Relaxed structures: GeC3

One point defect at a time was put into GeC3: C vacancy (next to 2 C); Ge vacancy; Li interstitial. The perfect cell has 32 atoms. Its lattice was held, and the atoms relaxed.

A neutral C vacancy (next to 2 C) in GeC3 (P-4m2), 32-atom cell, spin-polarized, relaxed in PBEsol:
{"group": "Fmm2", "cell": {"a": 11.347, "b": 11.347, "c": 8.458}, "sites": [["C", "4a", 0, 0, 0.5232], ["C", "8b", 0.25, 0.25, 0.0257], ["C", "8c", 0, 0.1198, 0.6232], ["C", "8c", 0, 0.1524, 0.1379], ["C", "8c", 0, 0.242, 0.528], ["C", "8d", 0.2404, 0, 0.0223], ["C", "16e", 0.1217, 0.1272, 0.2206], ["C", "16e", 0.1253, 0.1232, 0.7236], ["C", "16e", 0.2479, 0.1253, 0.1242], ["Ge", "8d", 0.1052, 0, 0.8799], ["Ge", "8d", 0.1276, 0, 0.3704], ["Ge", "16e", 0.1251, 0.2485, 0.8761]]}

A neutral Ge vacancy in GeC3 (P-4m2), 32-atom cell, relaxed in PBEsol:
{"group": "I-42m", "cell": {"a": 8.023, "c": 8.458}, "sites": [["C", "8i", 0.0881, 0.0881, 0.8366], ["C", "8i", 0.138, 0.138, 0.3627], ["C", "16j", 0.0079, 0.2459, 0.2582], ["C", "16j", 0.1237, 0.3702, 0.1506], ["Ge", "2b", 0, 0, 0.5], ["Ge", "4c", 0, 0.5, 0], ["Ge", "8i", 0.2226, 0.2226, 0.9995]]}

A neutral Li interstitial in GeC3 (P-4m2), 32-atom cell, relaxed in PBEsol:
{"group": "I-42m", "cell": {"a": 8.023, "c": 8.458}, "sites": [["C", "8f", 0, 0.2603, 0], ["C", "8g", 0, 0.2504, 0.5], ["C", "8i", 0.1263, 0.1263, 0.5973], ["C", "8i", 0.1295, 0.1295, 0.1077], ["C", "16j", 0.1231, 0.3752, 0.4012], ["Ge", "4d", 0, 0.5, 0.25], ["Ge", "4e", 0, 0, 0.2598], ["Ge", "8i", 0.2466, 0.2466, 0.7544], ["Li", "2a", 0, 0, 0]]}
